Computed properties of Mo2Sn3S10 (C2/m)

The starting structure is that of SnS2 (P-3m1), with 2/5 of the Sn replaced by Mo in one ordered arrangement.

We optimised the atoms and lattice with plane-wave rev-vdW-DF2 in Quantum ESPRESSO, keeping the symmetry.

Computing times, on virtual CPUs of a shared server
Method | k-points | One run
rev-vdW-DF2 (Quantum ESPRESSO) | 7×3×7 | 2.7 min on 16 CPUs
One run is the wall time to compute the 15-atom cell from scratch, at fixed geometry with those k-points, plus any analysis of its bands, orbitals and charges, which differs between methods.

A machine-learned potential finds that this structure, once disturbed, distorts and gains at least 7 meV per atom. The formation energy's elemental references include the S8 molecule.

The crystal is monoclinic (C2/m). Its primitive cell in POSCAR format:
Mo2Sn3S10
1.0
3.4771 0 0
0 -1.8717 -8.2201
-1.7386 11.101 -0.0211
S Mo Sn
10 2 3
Direct
0.3229 0.1308 0.6458
0.4874 0.2738 0.9748
0.903 0.9288 0.806
0.097 0.0712 0.194
0.5126 0.7262 0.0252
0.6771 0.8692 0.3542
0.1194 0.5228 0.2387
0.2779 0.7109 0.5557
0.7221 0.2891 0.4443
0.8806 0.4772 0.7613
0.788 0.9311 0.576
0.212 0.0689 0.424
0.3937 0.7053 0.7874
0 0.5 0
0.6063 0.2947 0.2126

Sn has 6 S at 2.54 to 2.61 Å.

Formation energy (eV/atom): rev-vdW-DF2 gives −0.605
Volume per atom (Å³): rev-vdW-DF2 gives 21.16

It has no band gap in rev-vdW-DF2.